Relaxed structures: In3P2Sb

One point defect at a time was put into In3P2Sb: Sb-on-P antisite; In vacancy (next to 2 P and 2 Sb); Sb vacancy. The perfect cell has 30 atoms. Its lattice was held, and the atoms relaxed.

A neutral In vacancy (next to 2 P and 2 Sb) in In3P2Sb (I-4m2), 30-atom cell, relaxed in PBEsol (VASP):
29
Lattice="4.311 8.6221 0 8.6221 -4.311 0 -6.4666 -2.1555 -9.1238" pbc="T T T"
In 2.007 -2.115 -9.084
In 2.304 2.115 -9.084
In -2.156 2.156 -9.092
In -2.053 -2.165 -9.045
In 6.364 2.165 -9.045
P -4.311 -2.156 -7.732
P 4.246 -2.149 -7.73
P 0.065 2.149 -7.73
P -0.011 -2.3 -7.508
P 4.322 2.3 -7.508
In 4.081 -4.31 -6.339
In -0.055 -0.035 -6.348
In 4.366 0.035 -6.348
In 0.23 4.31 -6.339
Sb 2.795 4.273 -4.759
Sb 5.827 4.349 -4.759
Sb -2.315 -0.011 -4.576
Sb 2.156 0 -4.554
Sb 6.626 0.011 -4.576
In 6.437 2.271 -2.878
In 2.185 6.351 -2.878
In 2.102 -2.227 -2.817
In 6.467 -2.156 -2.789
In 2.209 2.227 -2.817
P 8.622 2.156 -1.485
P 4.29 -2.175 -1.4
P 8.643 -2.136 -1.4
P 4.345 2.136 -1.372
P 4.278 6.486 -1.372

A neutral Sb vacancy in In3P2Sb (I-4m2), 30-atom cell, relaxed in PBEsol (VASP):
{"group": "I-4", "cell": {"a": 9.64, "c": 18.248}, "sites": [["In", "2a", 0, 0, 0], ["In", "4e", 0, 0, 0.3402], ["In", "8g", 0.0731, 0.6449, 0.1571], ["In", "8g", 0.0909, 0.7065, 0.8432], ["In", "8g", 0.1061, 0.7052, 0.5033], ["P", "4f", 0, 0.5, 0.5789], ["P", "8g", 0.0913, 0.2022, 0.42], ["P", "8g", 0.0991, 0.2026, 0.0781], ["Sb", "8g", 0.1325, 0.1921, 0.7549]]}
